Relaxed structures: ZnS

In ZnS, one Zn atom in 24 (site 5 of 8) was replaced by Mg or Ru. All runs used one cell of 48 atoms, in which the atoms and the lattice relaxed.

ZnS (P3m1), relaxed in HSE12:
{"group": "P3m1", "cell": {"a": 3.83, "c": 25.053}, "sites": [["S", "1a", 0, 0, 0.0936], ["S", "1a", 0, 0, 0.3439], ["S", "1a", 0, 0, 0.5939], ["S", "1b", "1/3", "2/3", 0.2187], ["S", "1b", "1/3", "2/3", 0.469], ["S", "1b", "1/3", "2/3", 0.8439], ["S", "1c", "2/3", "1/3", 0.7187], ["S", "1c", "2/3", "1/3", 0.9687], ["Zn", "1a", 0, 0, 0.2501], ["Zn", "1a", 0, 0, 0.5002], ["Zn", "1a", 0, 0, 0.9999], ["Zn", "1b", "1/3", "2/3", 0.1249], ["Zn", "1b", "1/3", "2/3", 0.3752], ["Zn", "1b", "1/3", "2/3", 0.7501], ["Zn", "1c", "2/3", "1/3", 0.625], ["Zn", "1c", "2/3", "1/3", 0.875]]}

Mg substituting for Zn (site 5 of 8) in ZnS (P3m1), 1 in 24, relaxed in r2SCAN:
{"group": "P31m", "cell": {"a": 6.611, "c": 24.979}, "sites": [["Mg", "1a", 0, 0, 0.3748], ["S", "1a", 0, 0, 0.2187], ["S", "1a", 0, 0, 0.4722], ["S", "1a", 0, 0, 0.8442], ["S", "2b", "1/3", "2/3", 0.2172], ["S", "2b", "1/3", "2/3", 0.4694], ["S", "2b", "1/3", "2/3", 0.844], ["S", "3c", 0, 0.3327, 0.0929], ["S", "3c", 0, 0.3342, 0.5949], ["S", "3c", 0, 0.3446, 0.3424], ["S", "3c", 0, 0.6664, 0.9685], ["S", "3c", 0, 0.6669, 0.7193], ["Zn", "1a", 0, 0, 0.1248], ["Zn", "1a", 0, 0, 0.7506], ["Zn", "2b", "1/3", "2/3", 0.1237], ["Zn", "2b", "1/3", "2/3", 0.3755], ["Zn", "2b", "1/3", "2/3", 0.7504], ["Zn", "3c", 0, 0.3329, 0.9995], ["Zn", "3c", 0, 0.3349, 0.5015], ["Zn", "3c", 0, 0.336, 0.249], ["Zn", "3c", 0, 0.6665, 0.8751], ["Zn", "3c", 0, 0.6672, 0.6258]]}

Mg substituting for Zn (site 5 of 8) in ZnS (P3m1), 1 in 24, relaxed in PBEsol:
{"group": "P31m", "cell": {"a": 6.572, "c": 24.831}, "sites": [["Mg", "1a", 0, 0, 0.3748], ["S", "1a", 0, 0, 0.2188], ["S", "1a", 0, 0, 0.4726], ["S", "1a", 0, 0, 0.8442], ["S", "2b", "1/3", "2/3", 0.2171], ["S", "2b", "1/3", "2/3", 0.4694], ["S", "2b", "1/3", "2/3", 0.8441], ["S", "3c", 0, 0.3326, 0.0929], ["S", "3c", 0, 0.3343, 0.595], ["S", "3c", 0, 0.3461, 0.3422], ["S", "3c", 0, 0.6664, 0.9685], ["S", "3c", 0, 0.6669, 0.7194], ["Zn", "1a", 0, 0, 0.1248], ["Zn", "1a", 0, 0, 0.7506], ["Zn", "2b", "1/3", "2/3", 0.1236], ["Zn", "2b", "1/3", "2/3", 0.3756], ["Zn", "2b", "1/3", "2/3", 0.7504], ["Zn", "3c", 0, 0.3329, 0.9995], ["Zn", "3c", 0, 0.3351, 0.5016], ["Zn", "3c", 0, 0.3361, 0.2488], ["Zn", "3c", 0, 0.6665, 0.8751], ["Zn", "3c", 0, 0.6673, 0.6259]]}

Mg substituting for Zn (site 5 of 8) in ZnS (P3m1), 1 in 24, relaxed in r2SCAN+rVV10:
{"group": "P31m", "cell": {"a": 6.585, "c": 24.89}, "sites": [["Mg", "1a", 0, 0, 0.3748], ["S", "1a", 0, 0, 0.2187], ["S", "1a", 0, 0, 0.4722], ["S", "1a", 0, 0, 0.8442], ["S", "2b", "1/3", "2/3", 0.2171], ["S", "2b", "1/3", "2/3", 0.4694], ["S", "2b", "1/3", "2/3", 0.844], ["S", "3c", 0, 0.3326, 0.0929], ["S", "3c", 0, 0.3343, 0.5949], ["S", "3c", 0, 0.3447, 0.3424], ["S", "3c", 0, 0.6664, 0.9685], ["S", "3c", 0, 0.6669, 0.7193], ["Zn", "1a", 0, 0, 0.1248], ["Zn", "1a", 0, 0, 0.7506], ["Zn", "2b", "1/3", "2/3", 0.1237], ["Zn", "2b", "1/3", "2/3", 0.3756], ["Zn", "2b", "1/3", "2/3", 0.7504], ["Zn", "3c", 0, 0.3329, 0.9995], ["Zn", "3c", 0, 0.3349, 0.5016], ["Zn", "3c", 0, 0.336, 0.2489], ["Zn", "3c", 0, 0.6665, 0.8751], ["Zn", "3c", 0, 0.6673, 0.6259]]}

Mg substituting for Zn (site 5 of 8) in ZnS (P3m1), 1 in 24, relaxed in HSE06:
{"group": "P31m", "cell": {"a": 6.656, "c": 25.122}, "sites": [["Mg", "1a", 0, 0, 0.3748], ["S", "1a", 0, 0, 0.2188], ["S", "1a", 0, 0, 0.4717], ["S", "1a", 0, 0, 0.8442], ["S", "2b", "1/3", "2/3", 0.2175], ["S", "2b", "1/3", "2/3", 0.4693], ["S", "2b", "1/3", "2/3", 0.8441], ["S", "3c", 0, 0.3327, 0.0931], ["S", "3c", 0, 0.3341, 0.5948], ["S", "3c", 0, 0.3432, 0.3426], ["S", "3c", 0, 0.6664, 0.9686], ["S", "3c", 0, 0.6668, 0.7193], ["Zn", "1a", 0, 0, 0.1249], ["Zn", "1a", 0, 0, 0.7505], ["Zn", "2b", "1/3", "2/3", 0.1239], ["Zn", "2b", "1/3", "2/3", 0.3753], ["Zn", "2b", "1/3", "2/3", 0.7504], ["Zn", "3c", 0, 0.333, 0.9996], ["Zn", "3c", 0, 0.3346, 0.5012], ["Zn", "3c", 0, 0.3357, 0.2491], ["Zn", "3c", 0, 0.6666, 0.875], ["Zn", "3c", 0, 0.6671, 0.6257]]}

Mg substituting for Zn (site 5 of 8) in ZnS (P3m1), 1 in 24, relaxed in HSE12:
{"group": "P31m", "cell": {"a": 6.648, "c": 25.09}, "sites": [["Mg", "1a", 0, 0, 0.3748], ["S", "1a", 0, 0, 0.2188], ["S", "1a", 0, 0, 0.4717], ["S", "1a", 0, 0, 0.8442], ["S", "2b", "1/3", "2/3", 0.2175], ["S", "2b", "1/3", "2/3", 0.4693], ["S", "2b", "1/3", "2/3", 0.8441], ["S", "3c", 0, 0.3327, 0.0931], ["S", "3c", 0, 0.3341, 0.5948], ["S", "3c", 0, 0.3431, 0.3426], ["S", "3c", 0, 0.6664, 0.9686], ["S", "3c", 0, 0.6668, 0.7193], ["Zn", "1a", 0, 0, 0.1249], ["Zn", "1a", 0, 0, 0.7505], ["Zn", "2b", "1/3", "2/3", 0.1239], ["Zn", "2b", "1/3", "2/3", 0.3753], ["Zn", "2b", "1/3", "2/3", 0.7504], ["Zn", "3c", 0, 0.333, 0.9996], ["Zn", "3c", 0, 0.3346, 0.5012], ["Zn", "3c", 0, 0.3357, 0.2491], ["Zn", "3c", 0, 0.6666, 0.875], ["Zn", "3c", 0, 0.6671, 0.6257]]}

Ru substituting for Zn (site 5 of 8) in ZnS (P3m1), 1 in 24, spin-polarized, relaxed in r2SCAN:
{"group": "P31m", "cell": {"a": 6.588, "c": 25.019}, "sites": [["Ru", "1a", 0, 0, 0.3764], ["S", "1a", 0, 0, 0.2179], ["S", "1a", 0, 0, 0.4721], ["S", "1a", 0, 0, 0.8441], ["S", "2b", "1/3", "2/3", 0.2177], ["S", "2b", "1/3", "2/3", 0.4686], ["S", "2b", "1/3", "2/3", 0.8439], ["S", "3c", 0, 0.3298, 0.3428], ["S", "3c", 0, 0.3332, 0.0929], ["S", "3c", 0, 0.3345, 0.5947], ["S", "3c", 0, 0.6666, 0.9685], ["S", "3c", 0, 0.6669, 0.7191], ["Zn", "1a", 0, 0, 0.1245], ["Zn", "1a", 0, 0, 0.7506], ["Zn", "2b", "1/3", "2/3", 0.1242], ["Zn", "2b", "1/3", "2/3", 0.3751], ["Zn", "2b", "1/3", "2/3", 0.7504], ["Zn", "3c", 0, 0.3332, 0.9996], ["Zn", "3c", 0, 0.3337, 0.2491], ["Zn", "3c", 0, 0.3349, 0.5013], ["Zn", "3c", 0, 0.6666, 0.8752], ["Zn", "3c", 0, 0.6675, 0.6258]]}

Ru substituting for Zn (site 5 of 8) in ZnS (P3m1), 1 in 24, spin-polarized, relaxed in PBEsol:
{"group": "P31m", "cell": {"a": 6.545, "c": 24.853}, "sites": [["Ru", "1a", 0, 0, 0.3769], ["S", "1a", 0, 0, 0.218], ["S", "1a", 0, 0, 0.471], ["S", "1a", 0, 0, 0.844], ["S", "2b", "1/3", "2/3", 0.2181], ["S", "2b", "1/3", "2/3", 0.4684], ["S", "2b", "1/3", "2/3", 0.8439], ["S", "3c", 0, 0.3255, 0.3433], ["S", "3c", 0, 0.3333, 0.0931], ["S", "3c", 0, 0.3342, 0.5943], ["S", "3c", 0, 0.6666, 0.9685], ["S", "3c", 0, 0.6669, 0.7189], ["Zn", "1a", 0, 0, 0.1246], ["Zn", "1a", 0, 0, 0.7505], ["Zn", "2b", "1/3", "2/3", 0.1246], ["Zn", "2b", "1/3", "2/3", 0.3747], ["Zn", "2b", "1/3", "2/3", 0.7503], ["Zn", "3c", 0, 0.3332, 0.2495], ["Zn", "3c", 0, 0.3333, 0.9998], ["Zn", "3c", 0, 0.3351, 0.501], ["Zn", "3c", 0, 0.6666, 0.8752], ["Zn", "3c", 0, 0.6673, 0.6256]]}

Ru substituting for Zn (site 5 of 8) in ZnS (P3m1), 1 in 24, spin-polarized, relaxed in r2SCAN+rVV10:
{"group": "P31m", "cell": {"a": 6.562, "c": 24.93}, "sites": [["Ru", "1a", 0, 0, 0.3766], ["S", "1a", 0, 0, 0.2179], ["S", "1a", 0, 0, 0.4721], ["S", "1a", 0, 0, 0.844], ["S", "2b", "1/3", "2/3", 0.2177], ["S", "2b", "1/3", "2/3", 0.4686], ["S", "2b", "1/3", "2/3", 0.8439], ["S", "3c", 0, 0.33, 0.3428], ["S", "3c", 0, 0.3332, 0.0929], ["S", "3c", 0, 0.3346, 0.5946], ["S", "3c", 0, 0.6666, 0.9684], ["S", "3c", 0, 0.667, 0.7191], ["Zn", "1a", 0, 0, 0.1245], ["Zn", "1a", 0, 0, 0.7506], ["Zn", "2b", "1/3", "2/3", 0.1242], ["Zn", "2b", "1/3", "2/3", 0.3751], ["Zn", "2b", "1/3", "2/3", 0.7504], ["Zn", "3c", 0, 0.3332, 0.9996], ["Zn", "3c", 0, 0.3338, 0.2492], ["Zn", "3c", 0, 0.3351, 0.5013], ["Zn", "3c", 0, 0.6665, 0.8752], ["Zn", "3c", 0, 0.6676, 0.6258]]}
